Relaxed structures: VRuMo2O10

One point defect at a time was put into VRuMo2O10: O vacancy (next to 1 V); Mo vacancy. The perfect cell has 28 atoms. Its lattice was held, and the atoms relaxed.

VRuMo2O10 (P4), spin-polarized, relaxed in r2SCAN:
{"group": "P4", "cell": {"a": 6.78, "c": 3.776}, "sites": [["Mo", "2c", 0, 0.5, 0.5038], ["O", "1a", 0, 0, 0.2482], ["O", "1b", 0.5, 0.5, 0.7386], ["O", "4d", 0.0529, 0.7171, 0.748], ["O", "4d", 0.2087, 0.4473, 0.239], ["Ru", "1b", 0.5, 0.5, 0.239], ["V", "1a", 0, 0, 0.8189]]}

VRuMo2O10 (P4), spin-polarized, relaxed in r2SCAN+rVV10:
{"group": "P4", "cell": {"a": 6.714, "c": 3.754}, "sites": [["Mo", "2c", 0, 0.5, 0.504], ["O", "1a", 0, 0, 0.2535], ["O", "1b", 0.5, 0.5, 0.7354], ["O", "4d", 0.0621, 0.7168, 0.7501], ["O", "4d", 0.208, 0.4383, 0.2364], ["Ru", "1b", 0.5, 0.5, 0.2358], ["V", "1a", 0, 0, 0.8212]]}

A neutral O vacancy (next to 1 V) in VRuMo2O10 (P4), 28-atom cell, spin-polarized, relaxed in r2SCAN:
{"group": "I4", "cell": {"a": 9.589, "c": 7.552}, "sites": [["Mo", "8c", 0.2466, 0.2499, 0.244], ["O", "2a", 0, 0, 0.3677], ["O", "4b", 0, 0.5, 0.1303], ["O", "8c", 0.1077, 0.8374, 0.6446], ["O", "8c", 0.1173, 0.324, 0.3809], ["O", "8c", 0.1208, 0.8377, 0.1089], ["O", "8c", 0.1309, 0.3369, 0.8776], ["Ru", "4b", 0, 0.5, 0.38], ["V", "2a", 0, 0, 0.1267], ["V", "2a", 0, 0, 0.5855]]}

A neutral O vacancy (next to 1 V) in VRuMo2O10 (P4), 28-atom cell, spin-polarized, relaxed in PBEsol:
{"group": "I4", "cell": {"a": 9.621, "c": 7.584}, "sites": [["Mo", "8c", 0.2464, 0.2487, 0.243], ["O", "2a", 0, 0, 0.3709], ["O", "4b", 0, 0.5, 0.13], ["O", "8c", 0.1185, 0.8469, 0.6395], ["O", "8c", 0.1258, 0.3349, 0.3806], ["O", "8c", 0.1265, 0.8493, 0.109], ["O", "8c", 0.1371, 0.3461, 0.8765], ["Ru", "4b", 0, 0.5, 0.3799], ["V", "2a", 0, 0, 0.1445], ["V", "2a", 0, 0, 0.5954]]}

A neutral O vacancy (next to 1 V) in VRuMo2O10 (P4), 28-atom cell, spin-polarized, relaxed in r2SCAN+rVV10:
{"group": "I4", "cell": {"a": 9.495, "c": 7.508}, "sites": [["Mo", "8c", 0.2463, 0.7503, 0.7562], ["O", "2a", 0, 0, 0.6346], ["O", "4b", 0, 0.5, 0.3683], ["O", "8c", 0.1026, 0.1674, 0.3552], ["O", "8c", 0.1118, 0.6818, 0.619], ["O", "8c", 0.1154, 0.169, 0.893], ["O", "8c", 0.1264, 0.6685, 0.1202], ["Ru", "4b", 0, 0.5, 0.1186], ["V", "2a", 0, 0, 0.4155], ["V", "2a", 0, 0, 0.8771]]}

A neutral Mo vacancy in VRuMo2O10 (P4), 28-atom cell, spin-polarized, relaxed in r2SCAN:
27
Lattice="0 0 7.552 6.7804 0 3.776 0 6.7804 3.776" pbc="T T T"
O 1.908 0.26 2.785
O 0.258 5.034 3.355
O 1.693 3.071 4.461
O 3.768 1.403 4.615
Ru 3.564 3.396 4.604
O 6.728 0.372 4.685
Mo 0 3.39 5.145
O 5.084 3.661 5.298
Mo 3.39 0 5.626
O 0.234 4.753 6.186
O 1.92 0.32 6.553
O 2.97 3.325 6.623
O 4.872 6.521 6.561
V 6.745 0.165 6.916
O 6.523 1.747 7.131
O 5.087 3.71 8.237
O 3.633 1.418 8.388
Ru 3.216 3.385 8.38
O 3.013 5.378 8.391
O 0.052 6.408 8.461
O 1.696 3.119 9.074
Mo 3.39 0 9.417
O 6.546 2.028 9.962
O 4.86 6.461 10.329
O 3.81 3.455 10.399
V 0.035 6.615 10.692
O 3.147 5.362 12.164

A neutral Mo vacancy in VRuMo2O10 (P4), 28-atom cell, spin-polarized, relaxed in PBEsol (doubtful):
27
Lattice="0 0 7.5837 6.8027 0 3.7918 0 6.8027 3.7918" pbc="T T T"
O 1.901 0.151 2.792
O 0.156 5.045 3.408
O 1.716 3.209 4.46
O 3.675 1.414 4.632
Ru 3.579 3.403 4.629
O 6.765 0.393 4.711
Mo 0 3.401 5.136
O 5.109 3.58 5.327
Mo 3.401 0 5.661
O 0.138 4.777 6.186
O 1.907 0.216 6.583
O 2.978 3.362 6.646
O 4.902 6.652 6.584
V 6.782 0.159 6.959
O 6.647 1.758 7.2
O 5.087 3.594 8.252
O 3.52 1.424 8.415
Ru 3.224 3.4 8.421
O 3.128 5.389 8.424
O 0.038 6.409 8.502
O 1.694 3.223 9.119
Mo 3.401 0 9.456
O 6.665 2.025 9.978
O 3.825 3.441 10.438
O 4.896 6.587 10.375
V 0.021 6.644 10.751
O 3.283 5.379 12.206

A neutral Mo vacancy in VRuMo2O10 (P4), 28-atom cell, spin-polarized, relaxed in r2SCAN+rVV10:
27
Lattice="0 0 7.5082 6.7141 0 3.7541 0 6.7141 3.7541" pbc="T T T"
O 1.891 0.326 2.783
O 0.317 4.972 3.335
O 1.676 2.963 4.438
O 3.806 1.385 4.581
Ru 3.539 3.364 4.573
O 6.655 0.364 4.675
Mo 0 3.357 5.121
O 5.066 3.684 5.236
Mo 3.357 0 5.589
O 0.288 4.712 6.163
O 1.907 0.384 6.523
O 4.823 6.388 6.538
O 2.963 3.281 6.565
V 6.671 0.166 6.879
O 6.398 1.742 7.089
O 5.038 3.751 8.193
O 3.663 1.405 8.337
Ru 3.175 3.35 8.327
O 2.908 5.329 8.336
O 0.059 6.35 8.429
O 1.649 3.03 8.991
Mo 3.357 0 9.369
O 6.426 2.003 9.918
O 3.751 3.433 10.319
O 4.807 6.331 10.278
V 0.043 6.548 10.633
O 3.051 5.31 12.091
